Computed properties of Cd4SeS2Te (Pm)

This crystal was built from Cd4S3Te (Amm2; itself made from CdS by substitution) by replacing 33.3% of the S by Se in an ordered pattern.

We optimised the atoms and lattice with plane-wave PBE in VASP, keeping the symmetry. We then ran the hybrid HSE06@PBE (GPAW) on the result. For comparison we relaxed it with the machine-learned potential PET-OMat-S.

Computing times, on virtual CPUs of a shared server
Method | k-points | One run
PBE (VASP) | 6×4×4 | not given
mBJ (VASP) | 6×4×4 | not given
HSE06@PBE (GPAW) | 3×2×2 | 1.7 min on 2 CPUs
PET-OMat-S | n/a | under 1 s on 1 CPU
One run is the wall time to compute the 8-atom cell from scratch, at fixed geometry with those k-points, plus any analysis of its bands, orbitals and charges, which differs between methods.

Spin-orbit coupling is left out of the properties listed below, though the crystal holds Te. The formation energy's elemental references include the S8 molecule.

The crystal is monoclinic, Pm (No. 6), with a = 7.548 Å, b = 4.364 Å, c = 7.569 Å, β = 109.3°. Its sites are Se 1a (0.122, 0, 0.371); S 1a (0.627, 0, 0.879), 1b (0.125, 1/2, 0.877); Cd 1a (0.998, 0, 0.989), 1a (0.494, 0, 0.521), 1b (0.492, 1/2, 0.977), 1b (0.017, 1/2, 0.516); Te 1b (0.625, 1/2, 0.372).

Property | PBE | HSE06@PBE | PET-OMat-S
Band gap (eV) | 0.18 | 0.89 | n/a
Formation energy (eV/atom) | −0.554 | n/a | −0.564
Volume per atom (Å³) | 29.41 | n/a | 29.51
Bulk modulus (GPa) | n/a | n/a | 44

The PBE gap is so narrow that the bands may be crossed or inverted. mBJ in the program VASP disagrees on the band gap, giving 1.44 eV.

At 0 K, PET-OMat-S finds no imaginary vibration in a supercell of 16 atoms. Its PBE energy of mixing from Cd4S3Te and Cd4Se3Te in the Amm2 structure is +5 meV/atom.